Relaxed structures: ZnO

In ZnO, every Zn atom was replaced by Mg, Ni or Cd. Each began in the structure of ZnO, and the atoms and the lattice relaxed within its symmetry.

ZnO (P42/mnm), relaxed in PBE (VASP):
{"group": "P4_2/mnm", "cell": {"a": 5.623, "c": 3.287}, "sites": [["O", "4f", 0.1816, 0.8184, 0.5], ["Zn", "4g", 0.1815, 0.1815, 0.5]]}

MgO (P42/mnm), relaxed in PBE (VASP):
{"group": "P4_2/mnm", "cell": {"a": 5.558, "c": 3.29}, "sites": [["Mg", "4g", 0.179, 0.179, 0.5], ["O", "4f", 0.1833, 0.8167, 0.5]]}

NiO (P42/mnm), spin-polarized, unstable to distortion according to a learned potential, relaxed in PBE (VASP):
{"group": "P4_2/mnm", "cell": {"a": 5.556, "c": 3.09}, "sites": [["Ni", "4g", 0.1787, 0.1787, 0.5], ["O", "4f", 0.1763, 0.8237, 0.5]]}

CdO (P42/mnm), relaxed in PBE (VASP):
{"group": "P4_2/mnm", "cell": {"a": 6.238, "c": 3.676}, "sites": [["Cd", "4g", 0.1852, 0.1852, 0.5], ["O", "4f", 0.1777, 0.8223, 0.5]]}

NiO (P42/mnm), held on the lattice of ZnO, spin-polarized, relaxed in PBE (VASP):
{"group": "P4_2/mnm", "cell": {"a": 5.623, "c": 3.287}, "sites": [["Ni", "4g", 0.1813, 0.1813, 0.5], ["O", "4f", 0.1787, 0.8213, 0.5]]}
